LiPVO4 (Cmcm)

The starting structure is Materials Project mp-26127.

VASP relaxed the atoms and the lattice in PBE+U, with PBE PAW potentials (Li_sv, O, P, V_pv), a 520 eV cutoff, Gaussian smearing of 0.05 eV, U = 3.25 eV on V d and 4×4×3 k-points along the computed cell's own vectors. r2SCAN was run once at that geometry, with no U, from the same starting spins. The spins are collinear and spin–orbit coupling is left out, so no moment has an orbital part. An atom's moment is the part within a sphere round it, so the atoms' moments needn't add up to the cell's. In a test, such moments on V to Ni lay typically 0.2 to 0.4 μB from measured ordered moments. In a test, a search of spin orders like the one below ended with antiparallel spins for three in four known antiferromagnets, and with parallel ones for seven in eight ferromagnets.

Computing times, on virtual CPUs of a shared server
Method | k-points | Work | Runs | Total CPU time
PBE+U (VASP) | 4×4×3 | 1 cell of 28 atoms, relaxed | 8 | 2.4 h
r2SCAN (VASP) | 4×4×3 | 1 cell of 28 atoms, fixed geometry | 1 | 37 min
A total includes any relaxation, mostly from another method's geometry, and further runs for band edges, spin states, other properties or references, whose cells and meshes can differ.

The PBE+U formation energy is against the pure elements, each relaxed by the same method but with no U on V. It includes the fitted corrections of Wang et al. (2021) that the Materials Project uses: −0.687 eV for each O and −1.700 eV for each V. In a test on known compounds, such values lay typically 0.05 eV per atom from measured enthalpies, and over 0.18 in one case of ten. It doesn't show whether the crystal is stable against other compounds.

The crystal is orthorhombic (Cmcm). Its 28-atom cell in extended XYZ format, in Å:
28
Lattice="5.606 0 0 0 0 6.1879 0 -8.4965 0" pbc="T T T"
Li 2.803 -1.387 4.641
Li 2.803 -7.109 1.547
Li 0 -5.636 4.641
Li 0 -2.861 1.547
O 2.803 -6.39 5.912
O 2.803 -6.39 3.37
O 2.803 -2.107 2.818
O 2.803 -2.107 0.276
O 1.557 -8.224 4.641
O 4.049 -8.224 4.641
O 1.557 -0.273 1.547
O 4.049 -0.273 1.547
O 0 -2.141 5.912
O 0 -2.141 3.37
O 0 -6.355 2.818
O 0 -6.355 0.276
O 4.36 -3.976 4.641
O 1.246 -3.976 4.641
O 4.36 -4.521 1.547
O 1.246 -4.521 1.547
P 2.803 -7.248 4.641
P 2.803 -1.249 1.547
P 0 -3 4.641
P 0 -5.497 1.547
V 0 0 0
V 0 0 3.094
V 2.803 -4.248 0
V 2.803 -4.248 3.094

Spin moments in μB, in the same order of atoms:
PBE+U: 0.00 0.00 0.00 0.00 0.00 0.00 0.00 0.00 0.00 0.00 0.00 0.00 0.00 0.00 0.00 0.00 0.00 0.00 0.00 0.00 0.00 0.00 0.00 0.00 2.71 −2.71 −2.71 2.71
r2SCAN: 0.00 0.00 0.00 0.00 0.00 0.00 0.00 0.00 0.00 0.00 0.00 0.00 0.00 0.00 0.00 0.00 0.00 0.00 0.00 0.00 0.00 0.00 0.00 0.00 2.63 −2.63 −2.63 2.63

Property | Method and value
Net spin moment of the 28-atom cell | PBE+U gives 0.00 μB, r2SCAN gives 0.00 μB
Formation energy | PBE+U gives −2.656 eV/atom
Volume | PBE+U gives 10.53 Å³ per atom

In PBE+U the state given has antiparallel spins that cancel, and a gap at the computed k-points. Its spins started with sizes of 3 μB on V. The cell was doubled to hold this order. The crystal was first relaxed from a start with parallel spins, and two other patterns of signs were then tried at that geometry. The lower lay 62 meV per atom of V below the first state, so it was relaxed in its turn and is the one given. The first had parallel spins, with a net moment of 12.00 μB for this cell. An order that wasn't tried may lie lower. The relaxation kept the symmetry of the atoms and their starting spins. Any distortions of under 0.02 Å were then averaged out.